Relaxed structures: SiO2

In SiO2, one Si atom in 8 (site 2 of 2) was replaced by B, Al or Sn. All runs used one cell of 24 atoms, in which the atoms and the lattice relaxed.

SiO2 (C2/c), relaxed in PBE (VASP):
{"group": "C2/c", "cell": {"a": 7.263, "b": 12.537, "c": 7.248, "beta": 120.0}, "sites": [["O", "4d", 0.25, 0.25, 0.5], ["O", "4e", 0, 0.1303, 0.75], ["O", "8f", 0.0771, 0.3699, 0.0548], ["O", "8f", 0.2188, 0.0387, 0.4828], ["O", "8f", 0.2282, 0.1449, 0.1708], ["Si", "8f", 0.1811, 0.3576, 0.5732], ["Si", "8f", 0.2171, 0.0913, 0.9613]]}

B substituting for Si (site 2 of 2) in SiO2 (C2/c), 1 in 8, spin-polarized, relaxed in PBE (VASP):
24
Lattice="3.5428 -6.1755 0.0121 3.625 6.2231 -0.0335 -3.5421 -0.0462 6.2185" pbc="T T T"
O 5.347 -0.532 0.07
Si 5.393 1.101 0.229
O 3.891 1.714 0.373
B 4.59 -1.746 0.471
O 0.935 -1.744 1.042
O 2.637 -4.677 1.56
O 4.481 -1.785 1.931
Si 0.779 -1.78 2.669
O 1.479 1.607 2.706
Si -0.069 1.128 2.888
O -0.112 -0.491 3.131
O 0.031 -3.115 3.171
O 3.84 0.489 3.164
O 2.26 -1.649 3.333
Si 3.808 -1.139 3.256
Si 2.874 1.752 3.537
O -0.722 1.863 4.171
O 1.068 4.556 4.585
O 2.553 1.703 5.132
Si -1.058 1.859 5.771
Si -1.824 -1.146 5.982
O -0.28 -1.666 6.05
O -1.911 0.482 6.072
O 1.709 -2.99 6.203

Al substituting for Si (site 2 of 2) in SiO2 (C2/c), 1 in 8, spin-polarized, relaxed in PBE (VASP):
24
Lattice="3.7606 -6.4173 -0.0812 3.6162 6.3336 -0.0104 -3.7055 0.0765 6.3823" pbc="T T T"
O 5.665 -0.487 -0.058
Si 5.673 1.114 0.147
O 4.134 1.665 0.236
Al 4.79 -1.943 0.387
O 0.98 -1.815 1.063
O 2.862 -4.791 1.515
O 4.477 -1.814 2.107
Si 0.759 -1.801 2.678
Si -0.106 1.153 2.94
O 1.434 1.678 2.873
O -0.137 -0.486 3.063
O 3.625 3.174 3.121
O 3.767 0.504 3.251
O 2.202 -1.674 3.427
Si 3.749 -1.133 3.369
Si 2.876 1.827 3.62
O -0.826 1.786 4.25
O 0.738 4.826 4.821
O 2.688 1.89 5.24
Si -1.03 1.837 5.873
O -0.494 -1.718 6.005
Si -1.987 -1.113 6.131
O -1.891 0.508 6.312
O -1.815 3.142 6.344

Sn substituting for Si (site 2 of 2) in SiO2 (C2/c), 1 in 8, relaxed in PBE (VASP):
24
Lattice="3.8535 -6.5003 -0.1012 3.6215 6.3654 0.0218 -3.7437 0.1284 6.3833" pbc="T T T"
O 6.034 -0.473 -0.015
O 1.772 0.415 -0.015
Si 5.804 1.127 0.168
O 4.209 1.47 0.233
Sn 4.848 -1.978 0.353
O 1.222 -1.927 1.098
O 2.952 -4.73 1.504
O 4.394 -1.89 2.24
Si 0.79 -1.805 2.664
O -0.144 -0.473 2.866
Si -0.107 1.167 2.909
O 1.429 1.713 2.905
O 3.624 3.197 3.085
O 3.738 0.506 3.293
Si 3.679 -1.126 3.475
O 2.116 -1.626 3.605
Si 2.88 1.863 3.634
O -0.835 1.705 4.263
O 0.61 4.907 4.919
O 2.72 2 5.256
O -0.522 -1.585 5.7
Si -0.992 1.765 5.889
Si -2.018 -1.07 6.116
O -1.672 3.136 6.373
